Relaxed structures: TiSi

In TiSi, one Si atom in 16 was replaced by Ag, Cd or Pt. All runs used one cell of 32 atoms, in which the atoms and the lattice relaxed.

Ag substituting for Si in TiSi (Pnma), 1 in 16, relaxed in r2SCAN:
32
Lattice="-6.5526 0 -5.0186 6.5526 0 -5.0187 0 -7.297 -5.0186" pbc="T T T"
Ag 0.3 -6.385 -11.796
Si -2.934 -6.385 -10.774
Si 3.51 -6.385 -10.783
Ti -1.19 -4.484 -10.647
Ti -5.393 -6.385 -9.465
Ti 1.156 -2.747 -9.395
Ti 1.206 -6.385 -9.283
Si -3.568 -4.567 -9.327
Si 2.997 -4.552 -9.315
Si 6.274 -4.543 -8.257
Si -0.279 -0.93 -8.257
Ti -2.132 -6.385 -8.17
Ti 4.397 -6.385 -8.207
Si -0.287 -4.566 -8.248
Ti -2.124 -2.745 -8.169
Ti 4.429 -2.728 -8.169
Ti 2.119 -4.584 -6.883
Ti -4.378 -4.477 -6.905
Ti 2.175 -0.996 -6.905
Ti -4.433 -0.889 -6.883
Si 0.26 -6.385 -6.797
Si -6.273 -2.724 -6.803
Si 0.28 -2.749 -6.803
Ti -1.171 -4.574 -5.666
Si -2.992 -2.733 -5.742
Si 3.561 -2.74 -5.742
Ti 5.382 -0.899 -5.666
Ti -1.19 -0.989 -5.629
Ti 1.156 -2.726 -4.377
Si -3.568 -0.906 -4.308
Si 2.997 -0.921 -4.296
Si -0.287 -0.907 -3.229

Ag substituting for Si in TiSi (Pnma), 1 in 16, relaxed in PBEsol:
32
Lattice="-6.5016 0 -4.9943 6.5015 0 -4.9941 -0.0001 -7.2655 -4.9942" pbc="T T T"
Ag 0.292 -6.357 -11.743
Si -2.91 -6.357 -10.729
Si 3.485 -6.357 -10.738
Ti -1.178 -4.468 -10.598
Ti -5.35 -6.357 -9.413
Si -3.54 -4.547 -9.272
Si 2.97 -4.533 -9.261
Ti 1.147 -2.733 -9.346
Ti 1.192 -6.357 -9.244
Ti 4.364 -6.357 -8.17
Si -0.286 -4.545 -8.215
Si 6.224 -4.526 -8.224
Si -0.278 -0.923 -8.224
Ti -2.113 -6.357 -8.134
Ti -2.107 -2.732 -8.131
Ti 4.395 -2.717 -8.131
Ti -4.348 -4.46 -6.867
Ti 2.154 -0.989 -6.867
Si 0.261 -6.357 -6.758
Ti 2.103 -4.562 -6.845
Si -6.223 -2.712 -6.762
Si 0.279 -2.737 -6.762
Ti -4.398 -0.887 -6.845
Si -2.966 -2.721 -5.721
Si 3.535 -2.728 -5.72
Ti -1.162 -4.552 -5.642
Ti -1.178 -0.981 -5.604
Ti 5.34 -0.897 -5.641
Ti 1.147 -2.716 -4.352
Si -3.54 -0.902 -4.278
Si 2.971 -0.916 -4.267
Si -0.286 -0.904 -3.22

Ag substituting for Si in TiSi (Pnma), 1 in 16, relaxed in HSE06:
32
Lattice="-6.5116 0 -5.0069 6.5094 0 -5.0039 -0.0011 -7.2797 -5.0054" pbc="T T T"
Ag 0.303 -6.37 -11.764
Si -2.906 -6.37 -10.753
Si 3.485 -6.37 -10.76
Ti -1.181 -4.469 -10.617
Ti -5.369 -6.37 -9.45
Ti 1.139 -2.742 -9.371
Si -3.554 -4.556 -9.299
Si 2.971 -4.54 -9.284
Ti 1.193 -6.37 -9.247
Ti 4.366 -6.37 -8.187
Si -0.293 -4.556 -8.231
Si 6.229 -4.534 -8.235
Si -0.281 -0.926 -8.237
Ti -2.127 -6.37 -8.149
Ti -2.117 -2.739 -8.146
Ti 4.394 -2.721 -8.145
Ti 2.108 -4.577 -6.865
Ti -4.346 -4.461 -6.89
Ti 2.164 -0.999 -6.888
Ti -4.402 -0.883 -6.867
Si 0.26 -6.37 -6.776
Si -6.23 -2.714 -6.781
Si 0.281 -2.745 -6.779
Si -2.968 -2.727 -5.734
Si 3.543 -2.733 -5.733
Ti -1.158 -4.566 -5.65
Ti -1.18 -0.991 -5.612
Ti 5.352 -0.894 -5.648
Ti 1.14 -2.718 -4.366
Si -3.552 -0.903 -4.294
Si 2.973 -0.92 -4.279
Si -0.292 -0.904 -3.225

Cd substituting for Si in TiSi (Pnma), 1 in 16, relaxed in r2SCAN:
32
Lattice="-6.5564 0 -5.027 6.5526 0 -5.022 -0.0019 -7.316 -5.0245" pbc="T T T"
Cd 0.324 -6.402 -11.746
Si -2.94 -6.402 -10.793
Si 3.508 -6.402 -10.793
Ti -1.206 -4.479 -10.66
Ti -5.405 -6.402 -9.473
Ti 1.152 -2.76 -9.411
Si -3.579 -4.581 -9.344
Si 3.001 -4.56 -9.326
Ti 1.23 -6.402 -9.245
Si -0.292 -4.581 -8.26
Si 6.262 -4.539 -8.284
Si -0.292 -0.948 -8.286
Ti -2.139 -6.402 -8.183
Ti 4.397 -6.402 -8.22
Ti -2.134 -2.76 -8.181
Ti 4.421 -2.727 -8.179
Ti 2.115 -4.597 -6.891
Ti -4.365 -4.469 -6.922
Ti 2.19 -1.018 -6.919
Ti -4.439 -0.89 -6.893
Si 0.254 -6.402 -6.797
Si 0.277 -2.758 -6.815
Si -6.277 -2.729 -6.817
Si -2.998 -2.737 -5.751
Ti -1.177 -4.582 -5.682
Si 3.557 -2.75 -5.748
Ti 5.377 -0.905 -5.68
Ti -1.205 -1.008 -5.635
Ti 1.154 -2.727 -4.386
Si -3.577 -0.906 -4.319
Si 3.003 -0.927 -4.302
Si -0.29 -0.906 -3.236

Cd substituting for Si in TiSi (Pnma), 1 in 16, relaxed in PBEsol:
32
Lattice="-6.5064 0 -5.0015 6.5024 0 -4.9963 -0.002 -7.2849 -4.9989" pbc="T T T"
Cd 0.318 -6.374 -11.689
Si -2.917 -6.374 -10.747
Si 3.484 -6.374 -10.747
Ti -1.195 -4.463 -10.609
Ti -5.364 -6.374 -9.419
Ti 1.144 -2.747 -9.358
Si -3.552 -4.562 -9.286
Si 2.976 -4.542 -9.27
Ti 1.218 -6.374 -9.202
Si -0.291 -0.941 -8.251
Ti 4.366 -6.374 -8.182
Si -0.291 -4.56 -8.225
Si 6.213 -4.522 -8.248
Ti -2.12 -6.374 -8.146
Ti -2.116 -2.748 -8.142
Ti 4.388 -2.716 -8.14
Ti 2.099 -4.575 -6.851
Ti -4.336 -4.452 -6.881
Ti 2.169 -1.012 -6.879
Ti -4.405 -0.889 -6.854
Si 0.255 -6.374 -6.757
Si -6.228 -2.718 -6.775
Si 0.276 -2.746 -6.772
Ti -1.169 -4.561 -5.656
Si -2.974 -2.725 -5.728
Si 3.531 -2.738 -5.726
Ti 5.335 -0.903 -5.654
Ti -1.193 -1 -5.61
Ti 1.146 -2.716 -4.359
Si -3.55 -0.902 -4.287
Si 2.978 -0.922 -4.271
Si -0.289 -0.903 -3.226

Cd substituting for Si in TiSi (Pnma), 1 in 16, relaxed in HSE06:
32
Lattice="-6.5139 0 -5.0175 6.5063 0 -5.0076 -0.0038 -7.2982 -5.0125" pbc="T T T"
Cd 0.325 -6.386 -11.719
Si -2.913 -6.386 -10.774
Si 3.482 -6.386 -10.77
Ti -1.194 -4.466 -10.63
Ti -5.381 -6.386 -9.461
Ti 1.131 -2.754 -9.39
Si -3.565 -4.57 -9.319
Si 2.972 -4.548 -9.298
Ti 1.21 -6.386 -9.218
Si 6.213 -4.53 -8.263
Si -0.297 -0.944 -8.268
Ti -2.133 -6.386 -8.164
Ti 4.36 -6.386 -8.2
Si -0.299 -4.57 -8.244
Ti -2.128 -2.754 -8.161
Ti 4.382 -2.719 -8.157
Ti 2.104 -4.589 -6.874
Ti -4.332 -4.453 -6.908
Ti 2.178 -1.021 -6.903
Ti -4.406 -0.885 -6.879
Si 0.254 -6.386 -6.778
Si 0.278 -2.754 -6.792
Si -6.232 -2.719 -6.797
Ti -1.164 -4.574 -5.667
Si -2.973 -2.73 -5.744
Si 3.537 -2.744 -5.739
Ti 5.347 -0.9 -5.662
Ti -1.191 -1.007 -5.618
Ti 1.135 -2.72 -4.377
Si -3.562 -0.903 -4.307
Si 2.976 -0.925 -4.286
Si -0.295 -0.904 -3.232

Pt substituting for Si in TiSi (Pnma), 1 in 16, relaxed in r2SCAN:
32
Lattice="-6.5499 0 -5.0021 6.5562 0 -5.0103 0.0032 -7.2977 -5.0062" pbc="T T T"
Pt 0.247 -6.385 -11.803
Si 3.55 -6.385 -10.752
Si -2.947 -6.385 -10.728
Ti -1.163 -4.505 -10.629
Ti -5.385 -6.385 -9.421
Ti 1.171 -6.385 -9.361
Ti 1.169 -2.735 -9.366
Si -3.555 -4.564 -9.293
Si 2.996 -4.557 -9.292
Ti 4.399 -6.385 -8.182
Si -0.273 -4.564 -8.228
Si 6.277 -4.547 -8.239
Si -0.276 -0.926 -8.235
Ti -2.112 -6.385 -8.145
Ti -2.116 -2.745 -8.137
Ti 4.437 -2.728 -8.141
Ti 2.137 -4.581 -6.863
Ti -4.415 -4.527 -6.877
Ti -4.416 -0.892 -6.859
Ti 2.138 -0.946 -6.881
Si 0.282 -6.385 -6.787
Si 0.294 -2.758 -6.78
Si -6.259 -2.715 -6.776
Si -2.991 -2.744 -5.72
Si 3.562 -2.729 -5.724
Ti 5.397 -0.897 -5.653
Ti -1.156 -4.576 -5.649
Ti -1.166 -0.968 -5.622
Ti 1.166 -2.738 -4.36
Si -3.559 -0.909 -4.286
Si 2.993 -0.916 -4.286
Si -0.276 -0.91 -3.222

Pt substituting for Si in TiSi (Pnma), 1 in 16, relaxed in PBEsol:
32
Lattice="-6.4939 0 -4.9779 6.5004 0 -4.9864 0.0033 -7.2721 -4.9822" pbc="T T T"
Pt 0.242 -6.363 -11.744
Si -2.916 -6.363 -10.684
Si 3.52 -6.363 -10.707
Ti -1.151 -4.488 -10.581
Ti -5.338 -6.363 -9.366
Ti 1.159 -6.363 -9.314
Ti 1.159 -2.726 -9.318
Si -3.525 -4.548 -9.241
Si 2.968 -4.541 -9.239
Si -0.272 -4.547 -8.195
Si 6.222 -4.53 -8.208
Si -0.275 -0.924 -8.203
Ti -2.093 -6.363 -8.11
Ti 4.366 -6.363 -8.145
Ti -2.098 -2.736 -8.102
Ti 4.399 -2.718 -8.106
Ti 2.119 -4.566 -6.826
Ti -4.378 -4.512 -6.84
Ti -4.378 -0.888 -6.822
Ti 2.119 -0.942 -6.845
Si 0.281 -6.363 -6.746
Si -6.203 -2.706 -6.736
Si 0.294 -2.748 -6.74
Si -2.965 -2.734 -5.7
Si 3.533 -2.72 -5.705
Ti -1.147 -4.559 -5.627
Ti -1.154 -0.966 -5.599
Ti 5.35 -0.895 -5.631
Ti 1.155 -2.728 -4.336
Si -3.528 -0.906 -4.258
Si 2.965 -0.913 -4.257
Si -0.275 -0.907 -3.213

Pt substituting for Si in TiSi (Pnma), 1 in 16, relaxed in HSE06:
32
Lattice="-6.5119 0 -4.9907 6.5153 0 -4.9951 0.0017 -7.2758 -4.9929" pbc="T T T"
Pt 0.238 -6.366 -11.775
Si -2.921 -6.366 -10.704
Si 3.529 -6.366 -10.728
Ti -1.153 -4.491 -10.596
Ti -5.361 -6.366 -9.404
Ti 1.155 -6.366 -9.333
Si -3.542 -4.551 -9.265
Si 2.969 -4.543 -9.262
Ti 1.154 -2.727 -9.342
Ti 4.366 -6.366 -8.163
Si -0.277 -4.55 -8.21
Si 6.232 -4.535 -8.22
Si -0.281 -0.922 -8.218
Ti -2.105 -6.366 -8.124
Ti -2.11 -2.737 -8.114
Ti 4.404 -2.72 -8.116
Ti -4.39 -4.516 -6.861
Ti 2.123 -0.941 -6.863
Si 0.284 -6.366 -6.765
Ti 2.131 -4.568 -6.844
Si 0.296 -2.751 -6.756
Si -6.217 -2.706 -6.754
Ti -4.382 -0.888 -6.842
Si -2.971 -2.738 -5.711
Si 3.543 -2.719 -5.713
Ti -1.145 -4.565 -5.633
Ti -1.154 -0.966 -5.603
Ti 5.369 -0.892 -5.635
Ti 1.153 -2.73 -4.349
Si -3.543 -0.906 -4.272
Si 2.968 -0.914 -4.27
Si -0.279 -0.907 -3.217
